Computed properties of ScIn2AlN4 (P4mm)

The starting structure is that of ScN (Fm-3m), with 1/2 of the Sc replaced by In and 1/4 of the Sc replaced by Al in one ordered arrangement.

The geometry is from PBE (VASP, 520 eV cutoff) under symmetry constraints. Single-point runs followed with MS2 (VASP). Values from the machine-learned potential PET-OMAD-S follow a separate relaxation.

Computing times, on virtual CPUs of a shared server
Method | k-points | One run
PBE (VASP) | 8×8×3 | 1.8 min on 1 CPU
MS2 (VASP) | 8×8×3 | 6.7 min on 1 CPU
PET-OMAD-S | n/a | under 1 s on 1 CPU
One run is the wall time to compute the 8-atom cell from scratch, at fixed geometry with those k-points, plus any analysis of its bands, orbitals and charges, which differs between methods.

A machine-learned potential finds that this structure, once disturbed, distorts and gains at least 10 meV per atom.

The crystal is tetragonal (P4mm). Its primitive cell in fractional coordinates:
a, b, c = 3.217, 3.217, 9.053 Å; α, β, γ = 90°, 90°, 90°
N 0 0 0.2769
N 0.5 0.5 0.5049
N 0 0 0.7298
N 0.5 0.5 0.9986
Al 0 0 0.5032
Sc 0.5 0.5 0.7328
In 0 0 0.9934
In 0.5 0.5 0.2603

Sc has 6 N at 2.06 to 2.41 Å; Al has 6 N at 2.05 to 2.27 Å; In has 6 N at 2.21 to 2.57 Å.

At 0 K, PBE finds it unstable, with imaginary vibration at the zone centre (down to 187i cm⁻¹).

Property | PBE | PET-OMAD-S | MS2
Band gap (eV) | 0.48 | n/a | 0.58
Formation energy (eV/atom) | −0.495 | −0.663 | n/a
Volume per atom (Å³) | 11.71 | 11.34 | n/a
Harmonic-mean electron mass (m_e) | 0.135 | n/a | 0.135
Harmonic-mean hole mass (m_e) | 0.67 | n/a | 0.65
Highest TO phonon at Γ (cm⁻¹) | 724 | 729 | n/a

In PBE the gap is indirect; the valence edge is mainly N p; the conduction edge is mainly In s and N s.